Computed properties of PbAl2TiO6 (Imm2)

PbAl2TiO6 was modelled from SrAl2HfO6 (Imm2; itself made from LaAlO3 by substitution) by replacing Sr by Pb, then replacing Hf by Ti.

Method
VASP relaxed the cell in PBE, with PBE PAW potentials (O, Al, Ti_sv, Pb_d), a 520 eV cutoff, Gaussian smearing of 0.02 eV. That geometry also served for LAK (VASP). A copy was also relaxed with the machine-learned potential MACE-MPA-0+D3(BJ).

Computing times, on virtual CPUs of a shared server
Method | k-points | One run
PBE (VASP) | 7×7×7 | 3.9 min on 1 CPU
LAK (VASP) | 7×7×7 | 6.6 min on 2 CPUs
MACE-MPA-0+D3(BJ) | n/a | under 1 s on 1 CPU
One run is the wall time to compute the 10-atom cell from scratch, at fixed geometry with those k-points, plus any analysis of its bands, orbitals and charges, which differs between methods.

A machine-learned potential finds that this structure, once disturbed, distorts and gains at least 18 meV per atom. Spin-orbit coupling is left out of the properties listed below, though the crystal holds Pb. In PBE, the valence edge lies off the points of symmetry and was only roughly located, which at times puts the hole mass 10% or more off.

Structure
The crystal is orthorhombic (Imm2). Its primitive cell in POSCAR format:
PbAl2TiO6
1.0
-2.5876 2.7538 3.7279
-2.5876 -2.7538 -3.7279
2.5876 -2.7538 3.7279
O Al Pb Ti
6 2 1 1
Direct
0.5276 0.4294 0.529
0.5276 0.9986 0.0982
0.9004 0.4294 0.9018
0.9004 0.9986 0.471
0.1809 0.6809 0.5
0.4298 0.4298 0
0.2583 0.497 0.7614
0.7356 0.497 0.2386
0.99 0.99 0
0.5494 0.0494 0.5

Properties
Method | Band gap (eV) | Formation energy (eV/atom) | Volume per atom (Å³) | Harmonic-mean hole mass (m_e)
PBE | 1.33 | −2.439 | 10.63 | 1.30
MACE-MPA-0+D3(BJ) | n/a | −2.666 | 10.37 | n/a
LAK | 1.73 | n/a | n/a | n/a

In PBE the gap is indirect; the valence edge is mainly O p and Pb s; the conduction edge is mainly Ti d.

Stability
At 0 K, MACE-MPA-0+D3(BJ) finds it unstable, with imaginary vibration at the zone centre (down to 194i cm⁻¹).